Crystal record: In3Al2GaP5Bi (Cm)

This crystal was modelled from In3Al3P5Sb (Cm; itself made from InP by substitution) by replacing Sb by Bi, then replacing 33.3% of the Al by Ga in an ordered pattern.

How was it computed?
Structure relaxed by r2SCAN in our DFT code. Relaxed separately: the hybrid HSE06 (our DFT code) and PBEsol (our DFT code).

Computing times, on virtual CPUs of a shared Intel Xeon server
Method | k-points | One run
r2SCAN (our DFT code) | 6×6×3 | 4 min on 1 CPU
PBEsol (our DFT code) | 6×6×3 | 1.7 min on 1 CPU
MS-PBEl (VASP) | 6×6×3 | not given
r2SCAN+SOC (our DFT code) | 6×6×3 | 3 min on 2 CPUs
HSE06 (our DFT code) | 4×4×2 | 92 s on 2 CPUs
HSEsol (our DFT code) | 4×4×2 | 97 s on 2 CPUs
One run is the wall time to compute the 12-atom cell from scratch, at fixed geometry with those k-points, plus any analysis of its bands, orbitals and charges, which differs between methods. Semilocal runs correct the energies, forces and stresses of HSE06 (our DFT code) and HSEsol (our DFT code) for a coarse k-mesh, and a single run's time leaves them out.

Spin-orbit coupling is left out of the properties listed below, though the crystal holds Bi. The formation energy's elemental references include orthorhombic P. The HSE06 k-mesh is coarse, which can put its gap about 0.05 eV off.

Where are the atoms?
The crystal is monoclinic (Cm). Its primitive cell in extended XYZ format, in Å:
12
Lattice="0 -4.1056 0 -7.631 2.0528 -0.0049 2.638 0 -9.4685" pbc="T T T"
Ga -5.14 0 -2.897
Al -2.82 -2.053 -5.297
Al -0.707 -2.053 -8.823
P -2.974 0 -3.978
P -6.409 -2.053 -3.266
P -4.654 -2.053 -6.807
P -0.688 -2.053 -6.443
P -1.338 -2.053 -0.595
In -1.114 0 -2.103
In 0.66 0 -5.727
In -4.512 0 -8.295
Bi -4.737 0 -0.245

What does the calculation predict?
Band gap (eV): r2SCAN gives 0.36, HSE06 gives 0.74, PBEsol gives 0.00
Formation energy (eV/atom): r2SCAN gives −0.363, HSE06 gives −0.346, PBEsol gives −0.219
Volume per atom (Å³): r2SCAN gives 24.73, HSE06 gives 24.68, PBEsol gives 24.45
Bulk modulus (GPa): PBEsol gives 66
Harmonic-mean electron mass (m_e): r2SCAN gives 0.114, HSE06 gives 0.125

In r2SCAN the valence edge is mainly Bi p and P p. The tight-binding model GFN1-xTB has no result, as it failed a test of convergence.

What is known of its stability?
At 0 K, r2SCAN finds no imaginary vibration at the zone centre.